K3LuBr6 (C2/m)

K3LuBr6 was built from Rb3LaCl6 (P-1) by replacing Cl by Br, then replacing Rb by K, then replacing La by Lu.

How was it computed?
r2SCAN: meta-GGA DFT (our DFT code), gave the structure
HSE06: hybrid DFT (our DFT code), at the r2SCAN geometry
PBEsol: plane-wave DFT (our DFT code), relaxed for itself

Computing times, on virtual CPUs of a shared Intel Xeon server
Method | k-points | One run
r2SCAN (our DFT code) | 4×4×4 | 2.3 min on 1 CPU
PBEsol (our DFT code) | 4×4×4 | 82 s on 1 CPU
r2SCAN+D3(BJ)-ATM (our DFT code) | 4×4×4 | 96 s on 1 CPU
TM (VASP) | 4×4×4 | not given
HSE06 (our DFT code) | 2×2×2 | 84 s on 1 CPU
RS-DDH (VASP) | 2×2×2 | not given
HSE06+BSE (VASP) | 3×3×3 | not given
One run is the wall time to compute the 10-atom cell from scratch, at fixed geometry with those k-points, plus any analysis of its bands, orbitals and charges, which differs between methods. One run of RS-DDH (VASP) leaves out the run for its permittivity. The time of a method with +BSE in its name includes its semilocal bands and screening, but not the run whose gap it borrows.

The formation energy's elemental references include the Br2 molecule.

Where are the atoms?
The crystal is monoclinic (C2/m). Its primitive cell in fractional coordinates:
a, b, c = 7.872, 7.872, 8.071 Å; α, β, γ = 61.94°, 61.94°, 61.29°
Br 0.1891 0.6685 0.3453
Br 0.8109 0.3315 0.6547
Br 0.2786 0.2786 0.8436
Br 0.7214 0.7214 0.1564
Br 0.3315 0.8109 0.6547
Br 0.6685 0.1891 0.3453
K 0 0 0
K 0.2451 0.2451 0.2817
K 0.7549 0.7549 0.7183
Lu 0.5 0.5 0.5

What does the calculation predict?
Band gap (eV): r2SCAN gives 5.02, HSE06 gives 5.53, PBEsol gives 4.31
Formation energy (eV/atom): r2SCAN gives −2.148, PBEsol gives −1.917
Volume per atom (Å³): r2SCAN gives 36.73, PBEsol gives 35.79
Harmonic-mean electron mass (m_e): r2SCAN gives 0.404, PBEsol gives 0.369
Mean electronic permittivity: r2SCAN gives 2.67, PBEsol gives 2.88
Highest TO phonon at Γ (cm⁻¹): r2SCAN gives 170, PBEsol gives 167

In r2SCAN the valence edge is mainly Br p. The hybrid RS-DDH in the program VASP disagrees on the band gap, giving 7.10 eV.

What is known of its stability?
At 0 K, r2SCAN finds a vibration that is very soft or unstable.